TaNiSi2 (Pmn21)

TaNiSi2 was modelled from HfNiSi2 (Pmn21; itself made from NiSi by substitution) by replacing Hf by Ta.

Method
The geometry is from PBE (GPAW, 600 eV cutoff) under symmetry constraints. Values from the machine-learned potential MACE-MPA-0 and AM05 (VASP) follow a separate relaxation.

Computing times, on virtual CPUs of a shared server
Method | k-points | One run
PBE (GPAW) | 9×6×7 | 2.4 min on 4 CPUs
AM05 (VASP) | 9×6×7 | not given
rSCAN (GPAW) | 9×6×7 | 3.4 min on 8 CPUs
MACE-MPA-0 | n/a | under 1 s on 1 CPU
One run is the wall time to compute the 8-atom cell from scratch, at fixed geometry with those k-points, plus any analysis of its bands, orbitals and charges, which differs between methods.

The density of states is a broadened average over interpolated bands, and can be 20% or more from the value at the Fermi level itself. The properties listed below are for a state with no moment on Ni.

Structure
The crystal is orthorhombic (Pmn21). Its primitive cell in fractional coordinates:
a, b, c = 4.08, 5.355, 4.931 Å; α, β, γ = 90°, 90°, 90°
Si 0 0.858 0.3659
Si 0.5 0.7282 0.6346
Si 0 0.2718 0.1346
Si 0.5 0.142 0.8659
Ni 0.5 0.1026 0.3706
Ni 0 0.8974 0.8706
Ta 0 0.4092 0.6288
Ta 0.5 0.5908 0.1288

Stability
At 0 K, MACE-MPA-0 finds it unstable, with imaginary vibration in a supercell of 64 atoms (down to 39i cm⁻¹).

Properties
Method | Formation energy (eV/atom) | Volume per atom (Å³) | Bulk modulus (GPa) | Density of states at E_F (states/eV per atom)
PBE | −0.317 | 13.47 | n/a | 0.54
MACE-MPA-0 | −0.366 | 13.05 | 214 | n/a
AM05 | −0.451 | 12.95 | n/a | 0.51

It has no band gap in PBE, and the states at the Fermi level are mainly Ta d and Ni d.